TaW2SnSe3S5 (P3m1)

TaW2SnSe3S5 was derived from TaMo2SnS8 (P-6m2; itself made from MoS2 by substitution) by replacing 37.5% of the S by Se in an ordered pattern, then replacing Mo by W.

PBE+D3(BJ): plane-wave DFT, gave the structure

Computing times, on virtual CPUs of a shared Intel Xeon (Granite Rapids) server
Method | k-points | One run
PBE+D3(BJ) | 11×11×1 | 1.8 min on 1 CPU
r2SCAN | 11×11×1 | 1.7 min on 1 CPU
One run is the wall time to compute the 12-atom cell from scratch, at fixed geometry with those k-points, plus any analysis of its bands, orbitals and charges, which differs between methods.

The density of states is a broadened average over interpolated bands, and can be 20% or more from the value at the Fermi level itself. The formation energy's elemental references include the S8 molecule.

{"space_group": "P3m1 (No. 156)", "abc_angstrom": [3.315, 3.315, 24.952], "angles": [90, 90, 120], "sites": [["Se", "1b", 0.3333, 0.6667, 0.9261], ["S", "1a", 0, 0, 0.806], ["S", "1b", 0.3333, 0.6667, 0.0723], ["S", "1a", 0, 0, 0.6842], ["S", "1b", 0.3333, 0.6667, 0.4339], ["S", "1a", 0, 0, 0.318], ["Se", "1b", 0.3333, 0.6667, 0.5651], ["Se", "1a", 0, 0, 0.1903], ["W", "1b", 0.3333, 0.6667, 0.7452], ["W", "1b", 0.3333, 0.6667, 0.2578], ["Sn", "1a", 0, 0, 0.0059], ["Ta", "1a", 0, 0, 0.4953]]}

Property | PBE+D3(BJ)
Formation energy (eV/atom) | −0.634
Volume per atom (Å³) | 19.78
Density of states within 0.4 eV of E_F (states/eV per atom) | 0.32

It has no band gap in PBE+D3(BJ), and the states at the Fermi level are mainly Ta d and Se p.